Relaxed structures: Ti15FeIn8N8

A second Fe atom was put on Ti sites at different distances from the first, in Fe-doped Ti2InN. All runs used one cell of 32 atoms, in which the atoms and the lattice relaxed.

Ti15FeIn8N8 (P3m1), spin-polarized, relaxed in r2SCAN:
{"group": "P3m1", "cell": {"a": 6.166, "c": 13.894}, "sites": [["Fe", "1a", 0, 0, 0.5787], ["In", "1a", 0, 0, 0.2515], ["In", "1c", "2/3", "1/3", 0.7495], ["In", "3d", 0.0018, 0.5009, 0.2509], ["In", "3d", 0.1652, 0.3303, 0.7478], ["N", "1b", "1/3", "2/3", 0.0003], ["N", "1b", "1/3", "2/3", 0.5021], ["N", "3d", 0.3338, 0.1669, 0.9996], ["N", "3d", 0.3433, 0.1716, 0.499], ["Ti", "1a", 0, 0, 0.9205], ["Ti", "1c", "2/3", "1/3", 0.0797], ["Ti", "1c", "2/3", "1/3", 0.419], ["Ti", "3d", 0.0002, 0.5001, 0.92], ["Ti", "3d", 0.1647, 0.3294, 0.4247], ["Ti", "3d", 0.1666, 0.3333, 0.0793], ["Ti", "3d", 0.5005, 0.001, 0.5783]]}

Ti15FeIn8N8 (P3m1), spin-polarized, relaxed in PBEsol:
{"group": "P3m1", "cell": {"a": 6.118, "c": 13.777}, "sites": [["Fe", "1a", 0, 0, 0.5749], ["In", "1a", 0, 0, 0.2514], ["In", "1c", "2/3", "1/3", 0.7498], ["In", "3d", 0.0016, 0.5008, 0.251], ["In", "3d", 0.1645, 0.3291, 0.7472], ["N", "1b", "1/3", "2/3", 0.0001], ["N", "1b", "1/3", "2/3", 0.5018], ["N", "3d", 0.3339, 0.167, 0.9996], ["N", "3d", 0.3406, 0.1703, 0.4999], ["Ti", "1a", 0, 0, 0.9211], ["Ti", "1c", "2/3", "1/3", 0.0792], ["Ti", "1c", "2/3", "1/3", 0.4199], ["Ti", "3d", 0.0002, 0.5001, 0.9202], ["Ti", "3d", 0.165, 0.3299, 0.4247], ["Ti", "3d", "1/6", 0.3333, 0.079], ["Ti", "3d", 0.5003, 0.0007, 0.579]]}

Ti7FeIn4N4 (C2/m), close pair, spin-polarized, relaxed in r2SCAN:
{"group": "C2/m", "cell": {"a": 10.69, "b": 6.147, "c": 13.876, "beta": 90.14}, "sites": [["Fe", "4i", 0.0844, 0.5, 0.421], ["In", "4i", 0.0803, 0.5, 0.7466], ["In", "4i", 0.0834, 0, 0.7492], ["In", "8j", 0.168, 0.2522, 0.2518], ["N", "4g", 0, 0.2493, 0], ["N", "4h", 0, 0.2408, 0.5], ["N", "4i", 0.2458, 0, 0.498], ["N", "4i", 0.2498, 0, 0.9992], ["Ti", "4i", 0.0815, 0, 0.4191], ["Ti", "4i", 0.0833, 0.5, 0.0795], ["Ti", "4i", 0.0837, 0, 0.0799], ["Ti", "8j", 0.1642, 0.2533, 0.5751], ["Ti", "8j", 0.1662, 0.2505, 0.9204]]}

Ti7FeIn4N4 (C2/m), close pair, spin-polarized, relaxed in PBEsol:
{"group": "C2/m", "cell": {"a": 10.58, "b": 6.066, "c": 13.784, "beta": 90.01}, "sites": [["Fe", "4i", 0.0831, 0.5, 0.4252], ["In", "4i", 0.0802, 0.5, 0.7461], ["In", "4i", 0.0837, 0, 0.7491], ["In", "8j", 0.1671, 0.2531, 0.2529], ["N", "4g", 0, 0.2492, 0], ["N", "4h", 0, 0.2437, 0.5], ["N", "4i", 0.246, 0, 0.4985], ["N", "4i", 0.2497, 0, 0.9994], ["Ti", "4i", 0.0811, 0, 0.4195], ["Ti", "4i", 0.0834, 0.5, 0.0795], ["Ti", "4i", 0.0835, 0, 0.0804], ["Ti", "8j", 0.1655, 0.2542, 0.5764], ["Ti", "8j", 0.1664, 0.2504, 0.9198]]}

Ti7FeIn4N4 (P-3m1), middle pair, spin-polarized, relaxed in r2SCAN:
{"group": "P-3m1", "cell": {"a": 6.158, "c": 13.853}, "sites": [["Fe", "2d", "1/3", "2/3", 0.419], ["In", "2d", "1/3", "2/3", 0.7488], ["In", "6i", 0.1675, 0.335, 0.2528], ["N", "1a", 0, 0, 0], ["N", "1b", 0, 0, 0.5], ["N", "3e", 0, 0.5, 0], ["N", "3f", 0, 0.5, 0.5], ["Ti", "2d", "1/3", "2/3", 0.0794], ["Ti", "6i", 0.1665, 0.3331, 0.9198], ["Ti", "6i", 0.1697, 0.3394, 0.5755]]}

Ti7FeIn4N4 (P-3m1), middle pair, spin-polarized, relaxed in PBEsol:
{"group": "P-3m1", "cell": {"a": 6.082, "c": 13.768}, "sites": [["Fe", "2d", "1/3", "2/3", 0.4198], ["In", "2d", "1/3", "2/3", 0.7487], ["In", "6i", 0.168, 0.3361, 0.2538], ["N", "1a", 0, 0, 0], ["N", "1b", 0, 0, 0.5], ["N", "3e", 0, 0.5, 0], ["N", "3f", 0, 0.5, 0.5], ["Ti", "2d", "1/3", "2/3", 0.0793], ["Ti", "6i", 0.1664, 0.3328, 0.9193], ["Ti", "6i", 0.1698, 0.3395, 0.576]]}

Ti7FeIn4N4 (P-6m2), far pair, spin-polarized, relaxed in r2SCAN:
{"group": "P-6m2", "cell": {"a": 6.184, "c": 13.787}, "sites": [["Fe", "2g", 0, 0, 0.3292], ["In", "1a", 0, 0, 0], ["In", "1f", "2/3", "1/3", 0.5], ["In", "3j", 0.0039, 0.502, 0], ["In", "3k", 0.1648, 0.3296, 0.5], ["N", "2h", "1/3", "2/3", 0.252], ["N", "6n", 0.3439, 0.172, 0.2492], ["Ti", "2i", "2/3", "1/3", 0.1685], ["Ti", "6n", 0.1645, 0.329, 0.175], ["Ti", "6n", 0.5005, 0.001, 0.3291]]}

Ti7FeIn4N4 (started in P-6m2), far pair, spin-polarized, relaxed in PBEsol:
{"group": "P3m1", "cell": {"a": 6.109, "c": 13.7}, "sites": [["Fe", "1a", 0, 0, 0.5759], ["Fe", "1a", 0, 0, 0.9241], ["In", "1a", 0, 0, 0.25], ["In", "1c", "2/3", "1/3", 0.75], ["In", "3d", 0.0031, 0.5016, 0.25], ["In", "3d", 0.1629, 0.3259, 0.75], ["N", "1b", "1/3", "2/3", 0.5018], ["N", "1b", "1/3", "2/3", 0.9982], ["N", "3d", 0.3401, 0.1701, 0.9994], ["N", "3d", 0.3401, 0.1701, 0.5006], ["Ti", "1c", "2/3", "1/3", 0.0804], ["Ti", "1c", "2/3", "1/3", 0.4196], ["Ti", "3d", 0.1649, 0.3299, 0.0753], ["Ti", "3d", 0.1649, 0.3299, 0.4247], ["Ti", "3d", 0.5002, 0.0003, 0.9196], ["Ti", "3d", 0.5002, 0.0003, 0.5804]]}
